Relaxed structures: Fe2Co3Pd2

In Fe2Co3Pd2, every Fe atom was replaced by Ni or Ru. Each began in the structure of Fe2Co3Pd2, and the atoms and the lattice relaxed within its symmetry.

Ru2Co3Pd2 (C2/m), held on the lattice of Fe2Co3Pd2, spin-polarized, relaxed in PBEsol:
{"group": "C2/m", "cell": {"a": 8.139, "b": 3.634, "c": 5.752, "beta": 98.39}, "sites": [["Co", "2a", 0, 0, 0], ["Co", "4i", 0.0684, 0.5, 0.7047], ["Pd", "4i", 0.2092, 0.5, 0.1405], ["Ru", "4i", 0.1365, 0, 0.429]]}
